Sc4Al3N7 (Cm)

Sc4Al3N7 was built from Sc4In3N7 (Cm; itself made from ScN by substitution) by replacing In by Al.

PBEsol: plane-wave DFT (VASP), gave the structure
PET-OMat-S: machine-learned potential, relaxed for itself
r2SCAN: meta-GGA DFT (VASP), at the PBEsol geometry

Computing times, on virtual CPUs of a shared server
Method | k-points | One run
PBEsol (VASP) | 6×6×4 | 3.3 min on 2 CPUs
r2SCAN (VASP) | 6×6×4 | 8 min on 2 CPUs
PET-OMat-S | n/a | under 1 s on 1 CPU
One run is the wall time to compute the 14-atom cell from scratch, at fixed geometry with those k-points, plus any analysis of its bands, orbitals and charges, which differs between methods.

data_Sc4Al3N7
_symmetry_space_group_name_H-M 'Cm'
_symmetry_Int_Tables_number 8
_cell_length_a 9.604
_cell_length_b 4.365
_cell_length_c 6.797
_cell_angle_alpha 90
_cell_angle_beta 98.15
_cell_angle_gamma 90
loop_
_atom_site_label
_atom_site_fract_x
_atom_site_fract_y
_atom_site_fract_z
N1 0.7996 0 0.851
N2 0.4913 0 0.9972
N3 0.2071 0 0.1245
N4 0.9259 0 0.291
N5 0.6488 0 0.4322
N6 0.3551 0 0.5839
N7 0.0702 0 0.7241
Sc1 0.7137 0 0.1349
Sc2 0.4264 0 0.2862
Sc3 0.1424 0 0.4323
Sc4 0.5724 0 0.7183
Al1 0.0002 0 0.9922
Al2 0.8571 0 0.5763
Al3 0.2898 0 0.8559

Sc has 6 N at 2.14 to 2.26 Å; Al has 6 N at 2.02 to 2.25 Å.

Band gap (eV): PBEsol gives 0.61, r2SCAN gives 1.11
Formation energy (eV/atom): PBEsol gives −1.679, PET-OMat-S gives −1.559
Volume per atom (Å³): PBEsol gives 10.07, PET-OMat-S gives 10.34
Bulk modulus (GPa): PET-OMat-S gives 206
Harmonic-mean electron mass (m_e): PBEsol gives 0.342
Harmonic-mean hole mass (m_e): PBEsol gives 0.42

In PBEsol the gap is indirect; the valence edge is mainly N p; the conduction edge is mainly Sc d.

At 0 K, PET-OMat-S finds no imaginary vibration in a supercell of 56 atoms.